Crystal record: InB5N5Sb (P3m1)

InB5N5Sb was built from GaAl5N5As (P3m1; itself made from AlN by substitution) by replacing Ga by In, then replacing As by Sb, then replacing Al by B.

How was it computed?
The geometry is from rVV10 (our DFT code, 420 eV cutoff) under symmetry constraints.

Computing times, on virtual CPUs of a shared Intel Xeon (Granite Rapids) server
Method | k-points | One run
rVV10 (our DFT code) | 13×13×2 | 52 s on 1 CPU
r2SCAN+rVV10 (VASP) | 13×13×2 | not given
One run is the wall time to compute the 12-atom cell from scratch, at fixed geometry with those k-points, plus any analysis of its bands, orbitals and charges, which differs between methods.

An atom moved by 1.1 Å as the cell relaxed, so its bonds may not be those that it was built with. A machine-learned potential finds that this structure, once disturbed, distorts and gains at least 457 meV per atom. The density of states is a broadened average over interpolated bands, and can be 20% or more from the value at the Fermi level itself. rVV10: This metal's shear constants change too much with the k-mesh or smearing to give. The geometry comes from the rVV10 functional, which tends to make lattice constants too large, by up to about 3%.

What does the calculation predict?
Formation energy (eV/atom): rVV10 gives −0.108
Volume per atom (Å³): rVV10 gives 9.43
Bulk modulus (GPa): rVV10 gives 88
Density of states within 0.4 eV of E_F (states/eV per atom): rVV10 gives 0.19

It has no band gap in rVV10, and the states at the Fermi level are mainly N p. Local-orbital optB88-vdW in the program SIESTA disagrees on the formation energy, giving −0.389 eV/atom.

Where are the atoms?
The crystal is trigonal, P3m1 (No. 156), with a = 2.793 Å, c = 16.744 Å. Its sites are N 1c (2/3, 1/3, 0.1917), 1b (1/3, 2/3, 0.0693), 1c (2/3, 1/3, 0.6929), 1c (2/3, 1/3, 0.9438), 1b (1/3, 2/3, 0.8183); B 1c (2/3, 1/3, 0.1040), 1c (2/3, 1/3, 0.6043), 1b (1/3, 2/3, 0.7269), 1c (2/3, 1/3, 0.8524), 1b (1/3, 2/3, 0.9779); In 1b (1/3, 2/3, 0.2827); Sb 1b (1/3, 2/3, 0.4958).